Relaxed structures: Mo4MnFeB4

In Mo4MnFeB4, every Mo atom was replaced by Cr or W. Each began in the structure of Mo4MnFeB4, and the atoms and the lattice relaxed within its symmetry.

Cr4MnFeB4 (P4/m), held on the lattice of Mo4MnFeB4, spin-polarized, relaxed in PBEsol (GPAW):
{"group": "P4/m", "cell": {"a": 5.723, "c": 3.14}, "sites": [["B", "4j", 0.1137, 0.3841, 0], ["Cr", "4k", 0.1734, 0.6745, 0.5], ["Fe", "1c", 0.5, 0.5, 0], ["Mn", "1a", 0, 0, 0]]}
